Relaxed structures: KLiPdCl6

Biaxial strain was applied to KLiPdCl6 in the (11-20) plane. Positive strain is tensile. The atoms and the rest of the lattice relaxed, so that the only stress is the imposed one.

KLiPdCl6 (P312), relaxed in r2SCAN+D3(BJ) (our DFT code):
{"group": "P312", "cell": {"a": 6.277, "c": 6.816}, "sites": [["Cl", "6l", 0.3749, 0.0214, 0.6981], ["K", "1a", 0, 0, 0], ["Li", "1d", "1/3", "2/3", 0.5], ["Pd", "1f", "2/3", "1/3", 0.5]]}

KLiPdCl6 (P312), relaxed in mBEEF (VASP):
{"group": "P312", "cell": {"a": 6.395, "c": 6.798}, "sites": [["Cl", "6l", 0.3813, 0.0258, 0.6975], ["K", "1a", 0, 0, 0], ["Li", "1d", "1/3", "2/3", 0.5], ["Pd", "1f", "2/3", "1/3", 0.5]]}

KLiPdCl6 (P312), -0.8% biaxial strain in the (11-20) plane, relaxed in r2SCAN (our DFT code):
{"group": "C2", "cell": {"a": 6.372, "b": 10.87, "c": 6.888, "beta": 90.43}, "sites": [["Cl", "4c", 0.1367, 0.4891, 0.6958], ["Cl", "4c", 0.166, 0.187, 0.6956], ["Cl", "4c", 0.2033, 0.8239, 0.6956], ["K", "2a", 0, 0.9992, 0], ["Li", "2b", 0, 0.6677, 0.5], ["Pd", "2b", 0, 0.3331, 0.5]]}

KLiPdCl6 (P312), -0.8% biaxial strain in the (11-20) plane, relaxed in PBEsol (our DFT code):
{"group": "C2", "cell": {"a": 6.308, "b": 10.76, "c": 6.883, "beta": 90.43}, "sites": [["Cl", "4c", 0.1367, 0.4897, 0.6944], ["Cl", "4c", 0.1672, 0.1867, 0.6942], ["Cl", "4c", 0.2028, 0.8234, 0.6946], ["K", "2a", 0, 0.9995, 0], ["Li", "2b", 0, 0.6678, 0.5], ["Pd", "2b", 0, 0.3331, 0.5]]}

KLiPdCl6 (P312), -0.8% biaxial strain in the (11-20) plane, relaxed in mBEEF (VASP):
{"group": "C2", "cell": {"a": 6.44, "b": 10.988, "c": 6.743, "beta": 90.36}, "sites": [["Cl", "4c", 0.1314, 0.4882, 0.6994], ["Cl", "4c", 0.1657, 0.19, 0.6992], ["Cl", "4c", 0.2063, 0.8223, 0.6981], ["K", "2a", 0, 0.9989, 0], ["Li", "2b", 0, 0.6668, 0.5], ["Pd", "2b", 0, 0.3333, 0.5]]}

KLiPdCl6 (P312), -1.6% biaxial strain in the (11-20) plane, relaxed in r2SCAN (our DFT code):
{"group": "C2", "cell": {"a": 6.42, "b": 10.783, "c": 6.833, "beta": 90.86}, "sites": [["Cl", "4c", 0.137, 0.49, 0.6975], ["Cl", "4c", 0.1678, 0.1862, 0.6971], ["Cl", "4c", 0.2071, 0.8237, 0.6972], ["K", "2a", 0, 0.9982, 0], ["Li", "2b", 0, 0.6689, 0.5], ["Pd", "2b", 0, 0.333, 0.5]]}

KLiPdCl6 (P312), -1.6% biaxial strain in the (11-20) plane, relaxed in PBEsol (our DFT code):
{"group": "C2", "cell": {"a": 6.358, "b": 10.673, "c": 6.828, "beta": 90.87}, "sites": [["Cl", "4c", 0.1373, 0.4906, 0.6959], ["Cl", "4c", 0.1693, 0.1859, 0.6954], ["Cl", "4c", 0.2071, 0.8232, 0.6966], ["K", "2a", 0, 0.9988, 0], ["Li", "2b", 0, 0.6691, 0.5], ["Pd", "2b", 0, 0.3329, 0.5]]}

KLiPdCl6 (P312), -1.6% biaxial strain in the (11-20) plane, relaxed in mBEEF (VASP):
{"group": "C2", "cell": {"a": 6.492, "b": 10.899, "c": 6.689, "beta": 90.82}, "sites": [["Cl", "4c", 0.1309, 0.4893, 0.7017], ["Cl", "4c", 0.1669, 0.1896, 0.7012], ["Cl", "4c", 0.2095, 0.8222, 0.6986], ["K", "2a", 0, 0.9974, 0], ["Li", "2b", 0, 0.6669, 0.5], ["Pd", "2b", 0, 0.3334, 0.5]]}

KLiPdCl6 (P312), -2.4% biaxial strain in the (11-20) plane, relaxed in r2SCAN (our DFT code):
{"group": "C2", "cell": {"a": 6.472, "b": 10.695, "c": 6.777, "beta": 91.31}, "sites": [["Cl", "4c", 0.1372, 0.491, 0.6992], ["Cl", "4c", 0.1695, 0.1854, 0.6986], ["Cl", "4c", 0.211, 0.8236, 0.6987], ["K", "2a", 0, 0.997, 0], ["Li", "2b", 0, 0.6701, 0.5], ["Pd", "2b", 0, 0.3328, 0.5]]}

KLiPdCl6 (P312), -2.4% biaxial strain in the (11-20) plane, relaxed in PBEsol (our DFT code):
{"group": "C2", "cell": {"a": 6.41, "b": 10.586, "c": 6.772, "beta": 91.29}, "sites": [["Cl", "4c", 0.1376, 0.4915, 0.6975], ["Cl", "4c", 0.1711, 0.185, 0.6968], ["Cl", "4c", 0.2112, 0.823, 0.6984], ["K", "2a", 0, 0.9978, 0], ["Li", "2b", 0, 0.6705, 0.5], ["Pd", "2b", 0, 0.3327, 0.5]]}

KLiPdCl6 (P312), -2.4% biaxial strain in the (11-20) plane, relaxed in r2SCAN+D3(BJ) (our DFT code):
{"group": "C2", "cell": {"a": 6.432, "b": 10.611, "c": 6.652, "beta": 91.4}, "sites": [["Cl", "4c", 0.1367, 0.4921, 0.7031], ["Cl", "4c", 0.1721, 0.1852, 0.7025], ["Cl", "4c", 0.2107, 0.8228, 0.7029], ["K", "2a", 0, 0.9964, 0], ["Li", "2b", 0, 0.6706, 0.5], ["Pd", "2b", 0, 0.3328, 0.5]]}

KLiPdCl6 (P312), -2.4% biaxial strain in the (11-20) plane, relaxed in mBEEF (VASP):
{"group": "C2", "cell": {"a": 6.548, "b": 10.811, "c": 6.634, "beta": 91.33}, "sites": [["Cl", "4c", 0.1305, 0.4905, 0.704], ["Cl", "4c", 0.1678, 0.1891, 0.7033], ["Cl", "4c", 0.2128, 0.8224, 0.6989], ["K", "2a", 0, 0.9957, 0], ["Li", "2b", 0, 0.6671, 0.5], ["Pd", "2b", 0, 0.3334, 0.5]]}

KLiPdCl6 (P312), -2.4% biaxial strain in the (11-20) plane, other dimensions held, relaxed in r2SCAN (our DFT code):
{"group": "C2", "cell": {"a": 6.327, "b": 10.695, "c": 6.778, "beta": 90.0}, "sites": [["Cl", "4c", 0.1355, 0.4908, 0.6998], ["Cl", "4c", 0.1672, 0.186, 0.6989], ["Cl", "4c", 0.2012, 0.8231, 0.6995], ["K", "2a", 0, 0.9988, 0], ["Li", "2b", 0, 0.6682, 0.5], ["Pd", "2b", 0, 0.3332, 0.5]]}

KLiPdCl6 (P312), -2.4% biaxial strain in the (11-20) plane, other dimensions held, relaxed in PBEsol (our DFT code):
{"group": "C2", "cell": {"a": 6.262, "b": 10.586, "c": 6.773, "beta": 90.0}, "sites": [["Cl", "4c", 0.1356, 0.4914, 0.6985], ["Cl", "4c", 0.1685, 0.1857, 0.6976], ["Cl", "4c", 0.2007, 0.8227, 0.6987], ["K", "2a", 0, 0.9991, 0], ["Li", "2b", 0, 0.6683, 0.5], ["Pd", "2b", 0, 0.3331, 0.5]]}

KLiPdCl6 (P312), -2.4% biaxial strain in the (11-20) plane, other dimensions held, relaxed in mBEEF (VASP):
{"group": "C2", "cell": {"a": 6.395, "b": 10.811, "c": 6.635, "beta": 90.0}, "sites": [["Cl", "4c", 0.1299, 0.4901, 0.7036], ["Cl", "4c", 0.1671, 0.1895, 0.7026], ["Cl", "4c", 0.2041, 0.8216, 0.7012], ["K", "2a", 0, 0.9987, 0], ["Li", "2b", 0, 0.6653, 0.5], ["Pd", "2b", 0, 0.3335, 0.5]]}
